Tetragonal Cu3PS4 from first principles

The starting structure is a calculated one from the Open Quantum Materials Database.

Our DFT code relaxed the cell in r2SCAN, with our DFT code's soft PAW datasets, plane waves to 500 eV, Gaussian smearing of 0.1 eV. That geometry also served for G0W0@PBEsol (VASP). A copy was also relaxed with PBEsol (our DFT code).

Computing times, on virtual CPUs of a shared AMD EPYC server
Method | k-points | One run
r2SCAN (our DFT code) | 7×7×7 | 71 s on 1 CPU
r2SCAN (GPAW) | 7×7×7 | not given
PBEsol (our DFT code) | 7×7×7 | 39 s on 1 CPU
r2SCAN+D4 (VASP) | 7×7×7 | not given
MS0 (VASP) | 7×7×7 | not given
HISS (our DFT code) | 4×4×4 | 2 min on 1 CPU
HSE06 (our DFT code) | 7×7×7 | 2.1 min on 6 CPUs
G0W0@PBEsol (VASP) | 4×4×4 | not given
evGW0@r2SCAN (VASP) | 4×4×4 | not given
RPA@r2SCAN (VASP) | n/a | not given
One run is the wall time to compute the 8-atom cell from scratch, at fixed geometry with those k-points, plus any analysis of its bands, orbitals and charges, which differs between methods. The RPA's time for a cell covers about twenty starts of its program, on the primitive cell and several k-meshes, which count as one run.

The G0W0@PBEsol gap is rough, as its basis and k-mesh aren't fully converged. The formation energy's elemental references include orthorhombic P and the S8 molecule.

data_Cu3PS4
_symmetry_space_group_name_H-M 'I-42m'
_symmetry_Int_Tables_number 121
_cell_length_a 5.188
_cell_length_b 5.188
_cell_length_c 10.201
_cell_angle_alpha 90
_cell_angle_beta 90
_cell_angle_gamma 90
loop_
_atom_site_label
_atom_site_fract_x
_atom_site_fract_y
_atom_site_fract_z
P1 0 0 0.5
S1 0.268 0.268 0.1196
Cu1 0 0 0
Cu2 0 0.5 0.25

Property | Method and value
Band gap (eV) | r2SCAN gives 1.25, G0W0@PBEsol gives 1.66, PBEsol gives 0.90
Formation energy (eV/atom) | r2SCAN gives −0.385, PBEsol gives −0.329
Volume per atom (Å³) | r2SCAN gives 17.16, PBEsol gives 16.77
Bulk modulus (GPa) | PBEsol gives 95

In r2SCAN the gap is indirect; the valence edge is mainly Cu d and S p. The self-consistent evGW0@r2SCAN in the program VASP gives a band gap of 1.84 eV. The hybrid HISS in our DFT code disagrees on the band gap, giving 2.60 eV. The hybrid HSE06 in our DFT code disagrees on the band gap, giving 2.12 eV.

A sample of this composition has been made, with a cell that fits Pmn21 (Yang et al., 2021).

At 0 K, PBEsol finds no imaginary vibration at the zone centre. The RPA's numerical error is about 5 meV per atom in a crystal with a clear gap and 15 in one without, or at times three times that, so it doesn't resolve smaller differences. In RPA@r2SCAN (VASP), at the r2SCAN geometry, this crystal's formation energy from the elements is −0.442 eV/atom.